Computed properties of Co2Cu (P4/mmm)

The starting structure is that of Al2Cu (P4/mmm), with Al replaced by Co.

PBEsol: plane-wave DFT (VASP), gave the structure
MACE-MPA-0: machine-learned potential, relaxed for itself

Computing times, on virtual CPUs of a shared server
Method | k-points | One run
PBEsol (VASP) | 10×10×15 | 1.9 min on 1 CPU
TPSS (VASP) | 10×10×15 | 2 min on 8 CPUs
MACE-MPA-0 | n/a | under 1 s on 1 CPU
One run is the wall time to compute the 3-atom cell from scratch, at fixed geometry with those k-points, plus any analysis of its bands, orbitals and charges, which differs between methods.

A machine-learned potential finds that this structure, once disturbed, distorts and gains at least 643 meV per atom. The density of states is a broadened average over interpolated bands, and can be 20% or more from the value at the Fermi level itself. The Fermi velocity is from interpolated bands, which at times puts it 10 to 20% too low. Bulk Co2Cu was computed with parallel spins. At its relaxed geometry under PBEsol, the lower of two antiparallel starts ends about 75 meV per magnetic atom higher, and no other order was tried.

The crystal is tetragonal (P4/mmm). Its primitive cell in extended XYZ format, in Å:
3
Lattice="3.9652 0 0 0 3.9652 0 0 0 2.4849" pbc="T T T"
Co 1.983 0 1.242
Co 0 1.983 1.242
Cu 0 0 0

At 0 K, MACE-MPA-0 finds it unstable against strain. In PBEsol it is unstable against its elements.

Property | PBEsol | MACE-MPA-0
Formation energy (eV/atom) | 0.833 | 0.760
Spin moment per atom (μB) | 1.17 | n/a
Volume per atom (Å³) | 13.02 | 13.91
Density of states at E_F (states/eV per atom) | 1.37 | n/a
Mean Fermi velocity (10⁵ m/s) | 2.6 | n/a

It has no band gap in PBEsol, and the states at the Fermi level are mainly Co d. The force field EAM has no result, as its cell changes shape by over a third as it relaxes.